Relaxed structures: WMoSTe3

One point defect at a time was put into WMoSTe3: Mo vacancy; Mo-on-W antisite; S interstitial. The perfect cell has 24 atoms. Its lattice was held, and the atoms relaxed.

WMoSTe3 (P3m1), relaxed in rev-vdW-DF2 (VASP):
{"group": "P3m1", "cell": {"a": 3.436, "c": 13.668}, "sites": [["Mo", "1c", "2/3", "1/3", 0.2566], ["S", "1c", "2/3", "1/3", 0.6261], ["Te", "1b", "1/3", "2/3", 0.1213], ["Te", "1b", "1/3", "2/3", 0.3925], ["Te", "1c", "2/3", "1/3", 0.8707], ["W", "1b", "1/3", "2/3", 0.7327]]}

A neutral Mo vacancy in WMoSTe3 (P3m1), 24-atom cell, relaxed in rev-vdW-DF2 (VASP):
{"group": "P3m1", "cell": {"a": 6.871, "c": 13.668}, "sites": [["Mo", "3d", 0.0166, 0.5083, 0.7422], ["S", "1a", 0, 0, 0.3741], ["S", "3d", 0.5004, 0.0008, 0.3744], ["Te", "1a", 0, 0, 0.1295], ["Te", "1b", "1/3", "2/3", 0.601], ["Te", "1b", "1/3", "2/3", 0.8828], ["Te", "3d", 0.3195, 0.1597, 0.6121], ["Te", "3d", 0.3236, 0.1618, 0.8742], ["Te", "3d", 0.5, 0, 0.1297], ["W", "1b", "1/3", "2/3", 0.2682], ["W", "3d", 0.3332, 0.1666, 0.2678]]}

A neutral Mo-on-W antisite in WMoSTe3 (P3m1), 24-atom cell, relaxed in rev-vdW-DF2 (VASP):
{"group": "P3m1", "cell": {"a": 6.871, "c": 13.668}, "sites": [["Mo", "1a", 0, 0, 0.2663], ["Mo", "1c", "2/3", "1/3", 0.7433], ["Mo", "3d", 0.1667, 0.3333, 0.7433], ["S", "1c", "2/3", "1/3", 0.3737], ["S", "3d", 0.1672, 0.3345, 0.3738], ["Te", "1a", 0, 0, 0.6074], ["Te", "1a", 0, 0, 0.8786], ["Te", "1c", "2/3", "1/3", 0.1301], ["Te", "3d", 0, 0.5, 0.6074], ["Te", "3d", 0.1666, 0.3331, 0.1292], ["Te", "3d", 0.5, 0, 0.8786], ["W", "3d", 0.0019, 0.5009, 0.2678]]}

A neutral S interstitial in WMoSTe3 (P3m1), 24-atom cell, spin-polarized, relaxed in rev-vdW-DF2 (VASP):
{"group": "P3m1", "cell": {"a": 6.871, "c": 13.668}, "sites": [["Mo", "1b", "1/3", "2/3", 0.7243], ["Mo", "3d", 0.3381, 0.169, 0.731], ["S", "1a", 0, 0, 0.0041], ["S", "1b", "1/3", "2/3", 0.3839], ["S", "3d", 0.3256, 0.1628, 0.3871], ["Te", "1b", "1/3", "2/3", 0.1385], ["Te", "1c", "2/3", "1/3", 0.5939], ["Te", "1c", "2/3", "1/3", 0.8706], ["Te", "3d", 0.1646, 0.3291, 0.5946], ["Te", "3d", 0.1694, 0.3389, 0.8621], ["Te", "3d", 0.3456, 0.1728, 0.1456], ["W", "1c", "2/3", "1/3", 0.2909], ["W", "3d", 0.1674, 0.3347, 0.279]]}
